Relaxed structures: Sn3N4

In Sn3N4, one N atom in 16 (site 2 of 2) was replaced by C, O or S. All runs used one cell of 28 atoms, in which the atoms and the lattice relaxed.

C substituting for N (site 2 of 2) in Sn3N4 (P63/m), 1 in 16, spin-polarized, relaxed in PBE (VASP):
28
Lattice="0 0 6.9698 8.9907 0.0365 0 -4.4636 7.7105 0" pbc="T T T"
N 4.509 2.598 0.839
Sn 4.874 4.613 0.844
Sn 6.056 1.256 0.869
Sn 2.572 1.935 0.862
N -1.353 2.589 0.88
N 2.882 5.231 0.86
N -1.437 7.616 0.857
N 6.163 0.159 2.614
N 1.557 2.332 2.614
Sn -0.361 3.124 2.614
N 0.036 5.134 2.614
C 5.8 5.302 2.614
Sn 1.963 5.805 2.614
Sn -1.468 6.523 2.614
N -1.353 2.589 4.347
Sn 6.056 1.256 4.358
Sn 2.572 1.935 4.365
N 4.509 2.598 4.389
Sn 4.874 4.613 4.384
N 2.882 5.231 4.368
N -1.437 7.616 4.37
N 6.231 0.169 6.099
N 1.535 2.352 6.099
Sn -0.392 3.131 6.099
N -0.014 5.145 6.099
N 5.758 5.301 6.099
Sn 1.922 5.813 6.099
Sn -1.558 6.493 6.099

O substituting for N (site 2 of 2) in Sn3N4 (P63/m), 1 in 16, relaxed in PBE (VASP):
28
Lattice="0 0 6.9795 8.949 -0.2075 0 -4.6546 7.7972 0" pbc="T T T"
Sn 4.794 4.517 0.845
Sn 5.831 1.089 0.872
Sn 2.429 1.814 0.868
N -1.37 2.399 0.879
N 4.362 2.517 0.907
N 2.96 5.498 0.879
N -1.849 7.566 0.87
N 5.637 -0.092 2.617
N 1.499 2.389 2.617
Sn -0.471 3.029 2.617
N -0.067 5.031 2.617
O 5.798 5.043 2.617
Sn 1.868 5.74 2.617
Sn -1.344 6.618 2.617
N 4.362 2.517 4.328
Sn 5.831 1.089 4.363
Sn 2.429 1.814 4.367
N -1.37 2.399 4.355
Sn 4.794 4.517 4.389
N 2.96 5.498 4.356
N -1.849 7.566 4.365
N 5.734 -0.042 6.107
N 1.475 2.375 6.107
Sn -0.497 3.072 6.107
N 5.854 4.919 6.107
N -0.044 5.068 6.107
Sn 1.876 5.795 6.107
Sn -1.51 6.507 6.107

S substituting for N (site 2 of 2) in Sn3N4 (P63/m), 1 in 16, relaxed in PBE (VASP):
28
Lattice="0 0 7.0799 9.3049 0.1089 0 -4.5625 7.365 0" pbc="T T T"
N 3.161 0.089 0.843
Sn 5.029 4.629 0.782
N 2.937 4.795 0.824
Sn 6.265 1.121 0.879
N -1.22 2.044 0.905
Sn 2.8 2.153 0.855
N 4.833 2.606 0.905
N 1.789 2.644 2.655
Sn -0.365 2.751 2.655
N -0.051 4.782 2.655
Sn 1.975 5.097 2.655
S -3.537 5.899 2.655
Sn -0.829 6.645 2.655
N 1.374 7.302 2.655
Sn 6.265 1.121 4.431
N -1.22 2.044 4.405
N 4.833 2.606 4.405
N 3.161 0.089 4.467
Sn 2.8 2.153 4.455
Sn 5.029 4.629 4.528
N 2.937 4.795 4.486
N 1.707 2.51 6.195
Sn -0.389 2.748 6.195
N -0.14 4.808 6.195
Sn 1.847 5.325 6.195
N 5.921 5.415 6.195
Sn -1.536 6.315 6.195
N 1.712 7.408 6.195
